Relaxed structures: Cu2ZnGeSe4

In Cu2ZnGeSe4, one Se atom in 16 was replaced by P, As or Sb. All runs used one cell of 32 atoms, in which the atoms and the lattice relaxed.

P substituting for Se in Cu2ZnGeSe4 (I-42m), 1 in 16, relaxed in r2SCAN:
32
Lattice="5.5361 5.5361 0 5.5541 -5.5541 0.0057 0.0034 -5.5395 -11.2156" pbc="T T T"
Zn 5.545 -5.545 -11.202
Ge 2.775 -2.775 -11.206
Se 4.13 -6.971 -9.79
Se 1.41 -4.137 -9.774
Se 6.971 -4.13 -9.79
Se 4.137 -1.41 -9.774
Cu 5.557 -8.311 -8.426
Cu 2.78 -5.551 -8.429
Cu 8.311 -5.557 -8.426
Cu 5.551 -2.78 -8.429
Se 4.189 -4.189 -7.051
Se 9.73 -4.193 -7.062
Se 6.899 -1.363 -7.057
Se 6.916 -6.916 -7.036
Ge 5.549 -5.549 -5.596
Zn 2.777 -2.777 -5.585
Zn 8.317 -2.781 -5.61
Ge 5.536 0 -5.605
Se 6.907 -4.185 -4.147
Se 4.198 -1.37 -4.138
Se 9.721 -1.371 -4.147
Se 6.906 1.338 -4.138
Cu 2.752 -0.02 -2.796
Cu 5.556 2.784 -2.796
Cu 5.465 -2.859 -2.705
Cu 8.395 0.071 -2.705
P 4.156 -4.156 -1.466
Se 6.96 -1.424 -1.456
Se 1.414 -1.414 -1.402
Se 4.126 1.411 -1.448
Zn 5.471 -5.471 -0.075
Ge 2.856 -2.856 -0.089

P substituting for Se in Cu2ZnGeSe4 (I-42m), 1 in 16, relaxed in PBEsol:
32
Lattice="5.5186 5.5186 0 5.5338 -5.5338 0.0062 0.0014 -5.52 -11.0944" pbc="T T T"
Zn 5.525 -5.525 -11.08
Ge 2.762 -2.762 -11.084
Se 4.119 -6.938 -9.666
Se 6.938 -4.119 -9.666
Se 1.392 -4.134 -9.649
Se 4.134 -1.392 -9.649
Cu 5.536 -8.28 -8.334
Cu 2.768 -5.53 -8.334
Cu 8.28 -5.536 -8.334
Cu 5.53 -2.768 -8.334
Se 6.901 -6.901 -6.98
Se 4.163 -4.163 -6.995
Se 9.683 -4.164 -7.008
Se 6.882 -1.364 -6.997
Ge 5.528 -5.528 -5.534
Zn 2.766 -2.766 -5.523
Zn 8.286 -2.768 -5.548
Ge 5.512 0.007 -5.542
Se 6.894 -4.161 -4.079
Se 4.175 -1.376 -4.068
Se 9.68 -1.375 -4.079
Se 6.895 1.343 -4.068
Cu 2.745 -0.02 -2.763
Cu 5.538 2.774 -2.763
Cu 5.461 -2.839 -2.688
Cu 8.358 0.058 -2.688
P 4.148 -4.148 -1.48
Se 6.926 -1.407 -1.456
Se 4.122 1.397 -1.452
Se 1.4 -1.4 -1.401
Zn 5.448 -5.448 -0.073
Ge 2.85 -2.85 -0.094

P substituting for Se in Cu2ZnGeSe4 (I-42m), 1 in 16, relaxed in HSE06:
32
Lattice="5.5276 5.5276 0 5.5873 -5.5873 0.0045 0.0255 -5.5531 -11.3494" pbc="T T T"
Zn 5.563 -5.563 -11.329
Ge 2.794 -2.794 -11.334
Se 4.157 -7.016 -9.923
Se 7.016 -4.157 -9.923
Se 1.443 -4.138 -9.909
Se 4.138 -1.443 -9.909
Cu 5.601 -8.351 -8.532
Cu 2.811 -5.575 -8.536
Cu 8.351 -5.601 -8.532
Cu 5.575 -2.811 -8.536
Se 6.941 -6.941 -7.094
Se 9.788 -4.26 -7.114
Se 4.229 -4.229 -7.108
Se 6.907 -1.38 -7.115
Ge 5.582 -5.582 -5.673
Zn 2.793 -2.793 -5.663
Zn 8.348 -2.82 -5.685
Ge 5.554 -0.026 -5.678
Se 6.923 -4.234 -4.223
Se 4.223 -1.375 -4.215
Se 9.762 -1.396 -4.223
Se 6.902 1.305 -4.215
Cu 5.484 -2.891 -2.753
Cu 2.756 -0.031 -2.836
Cu 8.418 0.043 -2.753
Cu 5.559 2.771 -2.836
P 4.176 -4.176 -1.441
Se 6.988 -1.46 -1.449
Se 1.442 -1.442 -1.399
Se 4.108 1.419 -1.442
Zn 5.525 -5.525 -0.065
Ge 2.861 -2.861 -0.075

As substituting for Se in Cu2ZnGeSe4 (I-42m), 1 in 16, relaxed in r2SCAN:
32
Lattice="5.5461 5.5461 0 5.5761 -5.5761 0.0017 0.0134 -5.5594 -11.243" pbc="T T T"
Zn 5.555 -5.555 -11.214
Ge 2.794 -2.794 -11.223
Se 4.144 -6.984 -9.798
Se 1.428 -4.147 -9.778
Se 6.984 -4.144 -9.798
Se 4.147 -1.428 -9.778
Cu 5.584 -8.333 -8.454
Cu 8.333 -5.584 -8.454
Cu 2.795 -5.565 -8.432
Cu 5.565 -2.795 -8.432
Se 6.942 -6.942 -7.053
Se 4.206 -4.206 -7.053
Se 9.764 -4.217 -7.103
Se 6.918 -1.372 -7.069
Ge 5.574 -5.574 -5.613
Zn 2.787 -2.787 -5.599
Zn 8.351 -2.805 -5.649
Ge 5.543 0.003 -5.633
Se 6.957 -4.217 -4.174
Se 4.209 -1.366 -4.158
Se 9.763 -1.411 -4.174
Se 6.912 1.337 -4.158
Cu 5.57 -2.803 -2.795
Cu 2.764 -0.029 -2.793
Cu 8.349 -0.024 -2.795
Cu 5.575 2.782 -2.793
As 4.196 -4.196 -1.519
Se 1.423 -1.423 -1.397
Se 6.973 -1.427 -1.432
Se 4.132 1.414 -1.447
Ge 2.851 -2.851 -0.063
Zn 5.534 -5.534 -0.032

As substituting for Se in Cu2ZnGeSe4 (I-42m), 1 in 16, relaxed in PBEsol:
32
Lattice="5.5254 5.5254 0 5.5586 -5.5586 0.0022 0.0144 -5.5398 -11.1283" pbc="T T T"
Zn 5.535 -5.535 -11.099
Ge 2.782 -2.782 -11.109
Se 4.137 -6.953 -9.679
Se 1.412 -4.143 -9.656
Se 6.953 -4.137 -9.679
Se 4.143 -1.412 -9.656
Cu 5.567 -8.304 -8.366
Cu 8.304 -5.567 -8.366
Cu 2.785 -5.546 -8.342
Cu 5.546 -2.785 -8.342
Se 9.718 -4.193 -7.054
Se 6.93 -6.93 -7.002
Se 4.181 -4.181 -7.001
Se 6.902 -1.376 -7.013
Ge 5.555 -5.555 -5.556
Zn 8.322 -2.797 -5.592
Ge 5.519 0.006 -5.575
Zn 2.776 -2.776 -5.541
Se 6.949 -4.199 -4.108
Se 4.185 -1.375 -4.092
Se 9.724 -1.423 -4.108
Se 6.9 1.34 -4.092
Cu 5.566 -2.789 -2.783
Cu 2.758 -0.032 -2.761
Cu 8.315 -0.041 -2.783
Cu 5.557 2.767 -2.761
As 4.193 -4.193 -1.531
Se 4.127 1.399 -1.453
Se 1.409 -1.409 -1.396
Se 6.936 -1.411 -1.431
Ge 2.846 -2.846 -0.064
Zn 5.517 -5.517 -0.024

As substituting for Se in Cu2ZnGeSe4 (I-42m), 1 in 16, relaxed in HSE06:
32
Lattice="5.5467 5.5467 0 5.6051 -5.6051 -0.0007 0.0299 -5.5766 -11.3629" pbc="T T T"
Zn 5.575 -5.575 -11.323
Ge 2.813 -2.813 -11.336
Se 4.163 -7.03 -9.919
Se 7.03 -4.163 -9.919
Se 1.456 -4.149 -9.903
Se 4.149 -1.456 -9.903
Cu 5.622 -8.37 -8.548
Cu 2.821 -5.588 -8.529
Cu 8.37 -5.622 -8.548
Cu 5.588 -2.821 -8.529
Se 6.965 -6.965 -7.103
Se 9.821 -4.274 -7.149
Se 4.244 -4.244 -7.103
Se 6.928 -1.381 -7.121
Ge 5.605 -5.605 -5.682
Zn 2.803 -2.803 -5.665
Zn 8.383 -2.836 -5.716
Ge 5.564 -0.017 -5.698
Se 6.97 -4.26 -4.244
Se 4.234 -1.365 -4.229
Se 9.806 -1.423 -4.244
Se 6.912 1.312 -4.229
Cu 5.596 -2.818 -2.842
Cu 2.769 -0.035 -2.827
Cu 8.364 -0.05 -2.842
Cu 5.582 2.777 -2.827
As 4.212 -4.212 -1.508
Se 7.006 -1.46 -1.418
Se 1.447 -1.447 -1.392
Se 4.121 1.426 -1.436
Ge 2.859 -2.859 -0.054
Zn 5.579 -5.579 -0.031

Sb substituting for Se in Cu2ZnGeSe4 (I-42m), 1 in 16, relaxed in r2SCAN:
32
Lattice="5.5627 5.5627 0 5.6169 -5.6169 -0.0082 0.0352 -5.5979 -11.3011" pbc="T T T"
Zn 5.585 -5.585 -11.258
Ge 8.43 -2.868 -11.3
Ge 2.831 -2.831 -11.27
Zn 5.62 -0.058 -11.245
Se 4.176 -7.003 -9.819
Se 1.467 -4.164 -9.794
Se 7.003 -4.176 -9.819
Se 4.164 -1.467 -9.794
Cu 5.64 -8.374 -8.514
Cu 8.374 -5.64 -8.514
Cu 2.826 -5.59 -8.442
Cu 5.59 -2.826 -8.442
Se 9.825 -4.262 -7.196
Se 6.995 -6.995 -7.087
Se 4.236 -4.236 -7.057
Se 6.948 -1.386 -7.101
Zn 8.414 -2.851 -5.738
Ge 5.552 0.011 -5.692
Ge 5.622 -5.622 -5.65
Zn 2.806 -2.806 -5.616
Se 7.056 -4.275 -4.234
Se 9.838 -1.494 -4.234
Se 4.241 -1.367 -4.195
Se 6.929 1.321 -4.195
Cu 5.744 -2.736 -2.946
Cu 8.299 -0.181 -2.946
Cu 2.79 -0.051 -2.793
Cu 5.614 2.772 -2.793
Sb 4.255 -4.255 -1.618
Se 1.431 -1.431 -1.384
Se 7.005 -1.442 -1.408
Se 4.147 1.416 -1.45

Sb substituting for Se in Cu2ZnGeSe4 (I-42m), 1 in 16, relaxed in PBEsol:
32
Lattice="5.5413 5.5413 0 5.5936 -5.5936 -0.0084 0.0345 -5.5758 -11.1905" pbc="T T T"
Zn 5.558 -5.558 -11.151
Ge 8.4 -2.858 -11.189
Ge 2.819 -2.819 -11.161
Zn 5.598 -0.056 -11.125
Se 4.164 -6.965 -9.705
Se 1.446 -4.155 -9.677
Se 6.965 -4.164 -9.705
Se 4.155 -1.446 -9.677
Cu 5.615 -8.336 -8.429
Cu 2.811 -5.567 -8.356
Cu 8.336 -5.615 -8.429
Cu 5.567 -2.811 -8.356
Se 9.772 -4.231 -7.153
Se 6.975 -6.975 -7.037
Se 4.205 -4.205 -7.009
Se 6.927 -1.386 -7.046
Zn 8.379 -2.838 -5.685
Ge 5.596 -5.596 -5.595
Zn 2.793 -2.793 -5.559
Ge 5.524 0.017 -5.634
Se 7.046 -4.254 -4.173
Se 9.796 -1.505 -4.173
Se 4.217 -1.375 -4.129
Se 6.916 1.325 -4.129
Cu 5.739 -2.722 -2.934
Cu 8.263 -0.197 -2.934
Cu 2.783 -0.056 -2.761
Cu 5.597 2.758 -2.761
Sb 4.244 -4.244 -1.629
Se 4.14 1.401 -1.461
Se 1.416 -1.416 -1.386
Se 6.964 -1.422 -1.405

Sb substituting for Se in Cu2ZnGeSe4 (I-42m), 1 in 16, relaxed in HSE06:
32
Lattice="5.5646 5.5646 0 5.6495 -5.6495 -0.008 0.0503 -5.6149 -11.4106" pbc="T T T"
Ge 2.896 -8.461 -11.413
Ge 2.848 -2.848 -11.37
Zn 5.648 -0.084 -11.361
Zn 5.607 -5.607 -11.349
Se 4.194 -7.057 -9.931
Se 1.493 -4.168 -9.912
Se 7.057 -4.194 -9.931
Se 4.168 -1.493 -9.912
Cu 5.681 -8.414 -8.597
Cu 8.414 -5.681 -8.597
Cu 2.854 -5.614 -8.533
Cu 5.614 -2.854 -8.533
Se 9.884 -4.319 -7.23
Se 7.022 -7.022 -7.126
Se 4.278 -4.278 -7.102
Se 6.959 -1.394 -7.146
Zn 8.447 -2.882 -5.792
Ge 5.574 -0.01 -5.751
Ge 5.656 -5.656 -5.71
Zn 2.826 -2.826 -5.674
Se 7.068 -4.322 -4.295
Se 9.887 -1.503 -4.295
Se 4.267 -1.365 -4.262
Se 6.93 1.297 -4.262
Cu 5.776 -2.743 -2.993
Cu 8.308 -0.211 -2.993
Cu 2.795 -0.056 -2.819
Cu 5.62 2.769 -2.819
Sb 4.276 -4.276 -1.61
Se 1.455 -1.455 -1.374
Se 7.044 -1.479 -1.387
Se 4.136 1.429 -1.43
